Relaxed structures: InAlO3

A uniaxial stress strained InAlO3 along [1-100]. Positive strain is tensile. The atoms and the rest of the lattice relaxed, so that the only stress is the imposed one.

InAlO3 (R32), +0.75% uniaxial strain along [1-100], relaxed in PBEsol (VASP):
{"group": "C2", "cell": {"a": 9.061, "b": 5.177, "c": 5.439, "beta": 123.65}, "sites": [["Al", "4c", 0.1037, 0, 0.3096], ["In", "4c", 0.1085, 0.4992, 0.8236], ["O", "2a", 0, 0.2707, 0], ["O", "2b", 0, 0.1628, 0.5], ["O", "4c", 0.1347, 0.8652, 0.0001], ["O", "4c", 0.1689, 0.6689, 0.5006]]}

InAlO3 (R32), +1.5% uniaxial strain along [1-100], relaxed in PBEsol (VASP):
{"group": "C2", "cell": {"a": 9.128, "b": 5.161, "c": 5.442, "beta": 123.83}, "sites": [["Al", "4c", 0.1042, 0, 0.3099], ["In", "4c", 0.1093, 0.4984, 0.8243], ["O", "2a", 0, 0.2714, 0], ["O", "2b", 0, 0.1631, 0.5], ["O", "4c", 0.1344, 0.8654, 0.0001], ["O", "4c", 0.1691, 0.669, 0.5012]]}

InAlO3 (R32), +2.25% uniaxial strain along [1-100], relaxed in PBEsol (VASP):
{"group": "C2", "cell": {"a": 9.195, "b": 5.145, "c": 5.444, "beta": 124.01}, "sites": [["Al", "4c", 0.1048, 0, 0.3101], ["In", "4c", 0.1102, 0.4975, 0.825], ["O", "2a", 0, 0.2722, 0], ["O", "2b", 0, 0.1635, 0.5], ["O", "4c", 0.1341, 0.8655, 0.0001], ["O", "4c", 0.1693, 0.6692, 0.502]]}

InAlO3 (R32), +2.25% uniaxial strain along [1-100], other dimensions held, relaxed in PBEsol (VASP):
{"group": "C2", "cell": {"a": 9.195, "b": 5.192, "c": 5.475, "beta": 124.05}, "sites": [["Al", "4c", 0.1043, 0.9999, 0.3097], ["In", "4c", 0.1093, 0.4982, 0.8247], ["O", "2a", 0, 0.2713, 0], ["O", "2b", 0, 0.1638, 0.5], ["O", "4c", 0.1344, 0.8652, 0.0002], ["O", "4c", 0.1689, 0.6691, 0.5013]]}
